Relaxed structures: K2AlBZrO6

In K2AlBZrO6, every K atom was replaced by Li, Na or Ag. Each began in the structure of K2AlBZrO6, and the atoms and the lattice relaxed within its symmetry.

K2AlBZrO6 (R3m), relaxed in RPBE (GPAW):
{"group": "R3m", "cell": {"a": 5.671, "c": 18.269}, "sites": [["Al", "3a", 0, 0, 0.599], ["B", "3a", 0, 0, 0.3986], ["K", "3a", 0, 0, 0.2196], ["K", "3a", 0, 0, 0.7963], ["O", "9b", 0.1728, 0.3457, 0.5957], ["O", "9b", 0.1896, 0.3791, 0.0656], ["Zr", "3a", 0, 0, 0.0025]]}

K2AlBZrO6 (R3m), relaxed in SCAN (VASP):
{"group": "R3m", "cell": {"a": 5.581, "c": 16.892}, "sites": [["Al", "3a", 0, 0, 0.5887], ["B", "3a", 0, 0, 0.4047], ["K", "3a", 0, 0, 0.2177], ["K", "3a", 0, 0, 0.7919], ["O", "9b", 0.1721, 0.3441, 0.5924], ["O", "9b", 0.1893, 0.3786, 0.072], ["Zr", "3a", 0, 0, 0.0036]]}

Ag2AlBZrO6 (R3m), unstable to distortion according to a learned potential, relaxed in RPBE (GPAW):
{"group": "R3m", "cell": {"a": 5.613, "c": 17.262}, "sites": [["Ag", "3a", 0, 0, 0.2257], ["Ag", "3a", 0, 0, 0.8038], ["Al", "3a", 0, 0, 0.5898], ["B", "3a", 0, 0, 0.4003], ["O", "9b", 0.1749, 0.3497, 0.5901], ["O", "9b", 0.1891, 0.3782, 0.0681], ["Zr", "3a", 0, 0, 0.0058]]}

Ag2AlBZrO6 (R3m), unstable to distortion according to a learned potential, relaxed in SCAN (VASP):
{"group": "R3m", "cell": {"a": 5.513, "c": 16.005}, "sites": [["Ag", "3a", 0, 0, 0.2049], ["Ag", "3a", 0, 0, 0.7813], ["Al", "3a", 0, 0, 0.4176], ["B", "3a", 0, 0, 0.5932], ["O", "9b", 0.015, 0.5075, 0.746], ["O", "9b", 0.0441, 0.522, 0.2571], ["Zr", "3a", 0, 0, 0.9936]]}

Ag2AlBZrO6 (R3m), held on the lattice of K2AlBZrO6, relaxed in PBE (VASP):
{"group": "R3m", "cell": {"a": 5.628, "c": 17.554}, "sites": [["Ag", "3a", 0, 0, 0.1892], ["Ag", "3a", 0, 0, 0.7647], ["Al", "3a", 0, 0, 0.4103], ["B", "3a", 0, 0, 0.6034], ["O", "9b", 0.0144, 0.5072, 0.7434], ["O", "9b", 0.0461, 0.5231, 0.2693], ["Zr", "3a", 0, 0, 0.9944]]}
